Relaxed structures: NaSr2Pb2B3N6

In NaSr2Pb2B3N6, every Pb atom was replaced by Ca or Ba. Each began in the structure of NaSr2Pb2B3N6, and the atoms and the lattice relaxed within its symmetry.

NaSr2Pb2B3N6 (Fmmm), unstable to distortion according to a learned potential, relaxed in HSE06 (our DFT code):
{"group": "Fmmm", "cell": {"a": 7.558, "b": 10.635, "c": 10.732}, "sites": [["B", "4b", 0, 0, 0.5], ["B", "8c", 0, 0.25, 0.25], ["N", "8g", 0.177, 0, 0.5], ["N", "16m", 0, 0.1656, 0.1577], ["Na", "4a", 0, 0, 0], ["Pb", "8d", 0.25, 0, 0.25], ["Sr", "8e", 0.25, 0.25, 0]]}

NaSr2Pb2B3N6 (Fmmm), unstable to distortion according to a learned potential, relaxed in AM05 (VASP):
{"group": "Fmmm", "cell": {"a": 7.534, "b": 10.62, "c": 10.664}, "sites": [["B", "4b", 0, 0, 0.5], ["B", "8c", 0, 0.25, 0.25], ["N", "8g", 0.1788, 0, 0.5], ["N", "16m", 0, 0.1641, 0.1572], ["Na", "4a", 0, 0, 0], ["Pb", "8d", 0.25, 0, 0.25], ["Sr", "8e", 0.25, 0.25, 0]]}

NaSr2Pb2B3N6 (Fmmm), unstable to distortion according to a learned potential, relaxed in revTPSS (VASP):
{"group": "Fmmm", "cell": {"a": 7.564, "b": 10.637, "c": 10.746}, "sites": [["B", "4b", 0, 0, 0.5], ["B", "8c", 0, 0.25, 0.25], ["N", "8g", 0.1783, 0, 0.5], ["N", "16m", 0, 0.1655, 0.1566], ["Na", "4a", 0, 0, 0], ["Pb", "8d", 0.25, 0, 0.25], ["Sr", "8e", 0.25, 0.25, 0]]}

NaSr2Pb2B3N6 (Fmmm), unstable to distortion according to a learned potential, relaxed in rev-vdW-DF2 (CP2K):
{"group": "Fmmm", "cell": {"a": 7.623, "b": 10.669, "c": 10.868}, "sites": [["B", "4b", 0, 0, 0.5], ["B", "8c", 0, 0.25, 0.25], ["N", "8g", 0.1777, 0, 0.5], ["N", "16m", 0, 0.1674, 0.1555], ["Na", "4a", 0, 0, 0], ["Pb", "8d", 0.25, 0, 0.25], ["Sr", "8e", 0.25, 0.25, 0]]}

NaSr2Ca2B3N6 (Fmmm), relaxed in PBEsol (our DFT code):
{"group": "Fmmm", "cell": {"a": 7.33, "b": 10.022, "c": 10.677}, "sites": [["B", "4b", 0, 0, 0.5], ["B", "8c", 0, 0.25, 0.25], ["Ca", "8e", 0.25, 0.25, 0], ["N", "8g", 0.1829, 0, 0.5], ["N", "16m", 0, 0.1696, 0.1497], ["Na", "4a", 0, 0, 0], ["Sr", "8d", 0.25, 0, 0.25]]}

NaSr2Ca2B3N6 (Fmmm), relaxed in r2SCAN (our DFT code):
{"group": "Fmmm", "cell": {"a": 7.371, "b": 10.091, "c": 10.732}, "sites": [["B", "4b", 0, 0, 0.5], ["B", "8c", 0, 0.25, 0.25], ["Ca", "8e", 0.25, 0.25, 0], ["N", "8g", 0.1811, 0, 0.5], ["N", "16m", 0, 0.1705, 0.1506], ["Na", "4a", 0, 0, 0], ["Sr", "8d", 0.25, 0, 0.25]]}

NaSr2Ca2B3N6 (Fmmm), relaxed in AM05 (VASP):
{"group": "Fmmm", "cell": {"a": 7.362, "b": 10.065, "c": 10.727}, "sites": [["B", "4b", 0, 0, 0.5], ["B", "8c", 0, 0.25, 0.25], ["Ca", "8e", 0.25, 0.25, 0], ["N", "8g", 0.1823, 0, 0.5], ["N", "16m", 0, 0.1701, 0.1499], ["Na", "4a", 0, 0, 0], ["Sr", "8d", 0.25, 0, 0.25]]}

NaSr2Ca2B3N6 (Fmmm), relaxed in revTPSS (VASP):
{"group": "Fmmm", "cell": {"a": 7.394, "b": 10.117, "c": 10.768}, "sites": [["B", "4b", 0, 0, 0.5], ["B", "8c", 0, 0.25, 0.25], ["Ca", "8e", 0.25, 0.25, 0], ["N", "8g", 0.1817, 0, 0.5], ["N", "16m", 0, 0.1701, 0.1504], ["Na", "4a", 0, 0, 0], ["Sr", "8d", 0.25, 0, 0.25]]}

NaSr2Ca2B3N6 (Fmmm), relaxed in rev-vdW-DF2 (CP2K):
{"group": "Fmmm", "cell": {"a": 7.402, "b": 10.117, "c": 10.78}, "sites": [["B", "4b", 0, 0, 0.5], ["B", "8c", 0, 0.25, 0.25], ["Ca", "8e", 0.25, 0.25, 0], ["N", "8g", 0.182, 0, 0.5], ["N", "16m", 0, 0.1702, 0.15], ["Na", "4a", 0, 0, 0], ["Sr", "8d", 0.25, 0, 0.25]]}

NaBa2Sr2B3N6 (Fmmm), relaxed in PBEsol (our DFT code):
{"group": "Fmmm", "cell": {"a": 7.645, "b": 10.462, "c": 11.173}, "sites": [["B", "4b", 0, 0, 0.5], ["B", "8c", 0, 0.25, 0.25], ["Ba", "8d", 0.25, 0, 0.25], ["N", "8g", 0.1766, 0, 0.5], ["N", "16m", 0, 0.1736, 0.1528], ["Na", "4a", 0, 0, 0], ["Sr", "8e", 0.25, 0.25, 0]]}

NaBa2Sr2B3N6 (Fmmm), relaxed in r2SCAN (our DFT code):
{"group": "Fmmm", "cell": {"a": 7.704, "b": 10.556, "c": 11.263}, "sites": [["B", "4b", 0, 0, 0.5], ["B", "8c", 0, 0.25, 0.25], ["Ba", "8d", 0.25, 0, 0.25], ["N", "8g", 0.1745, 0, 0.5], ["N", "16m", 0, 0.1749, 0.1537], ["Na", "4a", 0, 0, 0], ["Sr", "8e", 0.25, 0.25, 0]]}

NaBa2Sr2B3N6 (Fmmm), relaxed in AM05 (VASP):
{"group": "Fmmm", "cell": {"a": 7.681, "b": 10.53, "c": 11.208}, "sites": [["B", "4b", 0, 0, 0.5], ["B", "8c", 0, 0.25, 0.25], ["Ba", "8d", 0.25, 0, 0.25], ["N", "8g", 0.1758, 0, 0.5], ["N", "16m", 0, 0.1733, 0.1536], ["Na", "4a", 0, 0, 0], ["Sr", "8e", 0.25, 0.25, 0]]}

NaBa2Sr2B3N6 (Fmmm), relaxed in revTPSS (VASP):
{"group": "Fmmm", "cell": {"a": 7.71, "b": 10.554, "c": 11.276}, "sites": [["B", "4b", 0, 0, 0.5], ["B", "8c", 0, 0.25, 0.25], ["Ba", "8d", 0.25, 0, 0.25], ["N", "8g", 0.1754, 0, 0.5], ["N", "16m", 0, 0.1742, 0.1534], ["Na", "4a", 0, 0, 0], ["Sr", "8e", 0.25, 0.25, 0]]}

NaBa2Sr2B3N6 (Fmmm), relaxed in rev-vdW-DF2 (CP2K):
{"group": "Fmmm", "cell": {"a": 7.753, "b": 10.591, "c": 11.344}, "sites": [["B", "4b", 0, 0, 0.5], ["B", "8c", 0, 0.25, 0.25], ["Ba", "8d", 0.25, 0, 0.25], ["N", "8g", 0.1752, 0, 0.5], ["N", "16m", 0, 0.1754, 0.1527], ["Na", "4a", 0, 0, 0], ["Sr", "8e", 0.25, 0.25, 0]]}

NaBa2Sr2B3N6 (Fmmm), held on the lattice of NaSr2Pb2B3N6, relaxed in HSE06 (our DFT code):
{"group": "Fmmm", "cell": {"a": 7.559, "b": 10.635, "c": 10.732}, "sites": [["B", "4b", 0, 0, 0.5], ["B", "8c", 0, 0.25, 0.25], ["Ba", "8d", 0.25, 0, 0.25], ["N", "8g", 0.1763, 0, 0.5], ["N", "16m", 0, 0.1711, 0.1535], ["Na", "4a", 0, 0, 0], ["Sr", "8e", 0.25, 0.25, 0]]}

NaBa2Sr2B3N6 (Fmmm), held on the lattice of NaSr2Pb2B3N6, relaxed in PBEsol (our DFT code):
{"group": "Fmmm", "cell": {"a": 7.513, "b": 10.56, "c": 10.662}, "sites": [["B", "4b", 0, 0, 0.5], ["B", "8c", 0, 0.25, 0.25], ["Ba", "8d", 0.25, 0, 0.25], ["N", "8g", 0.1786, 0, 0.5], ["N", "16m", 0, 0.17, 0.1523], ["Na", "4a", 0, 0, 0], ["Sr", "8e", 0.25, 0.25, 0]]}

NaBa2Sr2B3N6 (Fmmm), held on the lattice of NaSr2Pb2B3N6, relaxed in r2SCAN (our DFT code):
{"group": "Fmmm", "cell": {"a": 7.563, "b": 10.63, "c": 10.728}, "sites": [["B", "4b", 0, 0, 0.5], ["B", "8c", 0, 0.25, 0.25], ["Ba", "8d", 0.25, 0, 0.25], ["N", "8g", 0.1766, 0, 0.5], ["N", "16m", 0, 0.1713, 0.153], ["Na", "4a", 0, 0, 0], ["Sr", "8e", 0.25, 0.25, 0]]}

NaBa2Sr2B3N6 (Fmmm), held on the lattice of NaSr2Pb2B3N6, relaxed in AM05 (VASP):
{"group": "Fmmm", "cell": {"a": 7.534, "b": 10.62, "c": 10.665}, "sites": [["B", "4b", 0, 0, 0.5], ["B", "8c", 0, 0.25, 0.25], ["Ba", "8d", 0.25, 0, 0.25], ["N", "8g", 0.1781, 0, 0.5], ["N", "16m", 0, 0.1696, 0.1529], ["Na", "4a", 0, 0, 0], ["Sr", "8e", 0.25, 0.25, 0]]}

NaBa2Sr2B3N6 (Fmmm), held on the lattice of NaSr2Pb2B3N6, relaxed in revTPSS (VASP):
{"group": "Fmmm", "cell": {"a": 7.564, "b": 10.636, "c": 10.747}, "sites": [["B", "4b", 0, 0, 0.5], ["B", "8c", 0, 0.25, 0.25], ["Ba", "8d", 0.25, 0, 0.25], ["N", "8g", 0.1777, 0, 0.5], ["N", "16m", 0, 0.1705, 0.1528], ["Na", "4a", 0, 0, 0], ["Sr", "8e", 0.25, 0.25, 0]]}

NaBa2Sr2B3N6 (Fmmm), held on the lattice of NaSr2Pb2B3N6, relaxed in rev-vdW-DF2 (CP2K):
{"group": "Fmmm", "cell": {"a": 7.624, "b": 10.67, "c": 10.867}, "sites": [["B", "4b", 0, 0, 0.5], ["B", "8c", 0, 0.25, 0.25], ["Ba", "8d", 0.25, 0, 0.25], ["N", "8g", 0.1772, 0, 0.5], ["N", "16m", 0, 0.1719, 0.1523], ["Na", "4a", 0, 0, 0], ["Sr", "8e", 0.25, 0.25, 0]]}
